Relaxed structures: Cu3PTe4

Biaxial strain was applied to Cu3PTe4 in the (100) plane. Positive strain is tensile. Indices refer to the conventional cell of the ordered crystal (I-42m). The atoms and the rest of the lattice relaxed, so that the only stress is the imposed one.

Cu3PTe4 (I-42m), -2% biaxial strain in the (100) plane, relaxed in r2SCAN (VASP):
{"group": "I222", "cell": {"a": 5.809, "b": 6.066, "c": 11.419}, "sites": [["Cu", "2c", 0, 0, 0.5], ["Cu", "4j", 0, 0.5, 0.2486], ["P", "2a", 0, 0, 0], ["Te", "8k", 0.2498, 0.2526, 0.3713]]}

Cu3PTe4 (I-42m), -2% biaxial strain in the (100) plane, relaxed in PBEsol (VASP):
{"group": "I222", "cell": {"a": 5.769, "b": 6.036, "c": 11.324}, "sites": [["Cu", "2c", 0, 0, 0.5], ["Cu", "4j", 0, 0.5, 0.2484], ["P", "2a", 0, 0, 0], ["Te", "8k", 0.2471, 0.2503, 0.3706]]}

Cu3PTe4 (I-42m), -1% biaxial strain in the (100) plane, relaxed in r2SCAN (VASP):
{"group": "I222", "cell": {"a": 5.868, "b": 5.996, "c": 11.536}, "sites": [["Cu", "2c", 0, 0, 0.5], ["Cu", "4j", 0, 0.5, 0.2494], ["P", "2a", 0, 0, 0], ["Te", "8k", 0.2495, 0.2482, 0.8715]]}

Cu3PTe4 (I-42m), -1% biaxial strain in the (100) plane, relaxed in PBEsol (VASP):
{"group": "I222", "cell": {"a": 5.828, "b": 5.962, "c": 11.439}, "sites": [["Cu", "2c", 0, 0, 0.5], ["Cu", "4j", 0, 0.5, 0.2493], ["P", "2a", 0, 0, 0], ["Te", "8k", 0.2479, 0.2494, 0.3708]]}

Cu3PTe4 (I-42m), +1% biaxial strain in the (100) plane, relaxed in r2SCAN (VASP):
{"group": "I222", "cell": {"a": 5.857, "b": 5.987, "c": 11.769}, "sites": [["Cu", "2c", 0, 0, 0.5], ["Cu", "4j", 0, 0.5, 0.2493], ["P", "2a", 0, 0, 0], ["Te", "8k", 0.2497, 0.2483, 0.1281]]}

Cu3PTe4 (I-42m), +1% biaxial strain in the (100) plane, relaxed in PBEsol (VASP):
{"group": "I222", "cell": {"a": 5.815, "b": 5.946, "c": 11.67}, "sites": [["Cu", "2c", 0, 0, 0.5], ["Cu", "4j", 0, 0.5, 0.2495], ["P", "2a", 0, 0, 0], ["Te", "8k", 0.2477, 0.249, 0.6289]]}

Cu3PTe4 (I-42m), +2% biaxial strain in the (100) plane, relaxed in r2SCAN (VASP):
{"group": "I222", "cell": {"a": 5.789, "b": 6.046, "c": 11.885}, "sites": [["Cu", "2c", 0, 0, 0.5], ["Cu", "4j", 0, 0.5, 0.2489], ["P", "2a", 0, 0, 0], ["Te", "8k", 0.2495, 0.2521, 0.628]]}

Cu3PTe4 (I-42m), +2% biaxial strain in the (100) plane, relaxed in PBEsol (VASP):
{"group": "I222", "cell": {"a": 5.742, "b": 6.005, "c": 11.786}, "sites": [["Cu", "2c", 0, 0, 0.5], ["Cu", "4j", 0, 0.5, 0.249], ["P", "2a", 0, 0, 0], ["Te", "8k", 0.2469, 0.2495, 0.6288]]}

Cu3PTe4 (I-42m), +2% biaxial strain in the (100) plane, other dimensions held, relaxed in r2SCAN (VASP):
{"group": "I222", "cell": {"a": 5.928, "b": 6.046, "c": 11.885}, "sites": [["Cu", "2c", 0, 0, 0.5], ["Cu", "4j", 0, 0.5, 0.2494], ["P", "2a", 0, 0, 0], ["Te", "8k", 0.2492, 0.248, 0.1281]]}

Cu3PTe4 (I-42m), +2% biaxial strain in the (100) plane, other dimensions held, relaxed in PBEsol (VASP):
{"group": "I222", "cell": {"a": 5.887, "b": 6.005, "c": 11.786}, "sites": [["Cu", "2c", 0, 0, 0.5], ["Cu", "4j", 0, 0.5, 0.2496], ["P", "2a", 0, 0, 0], ["Te", "8k", 0.248, 0.2491, 0.6289]]}
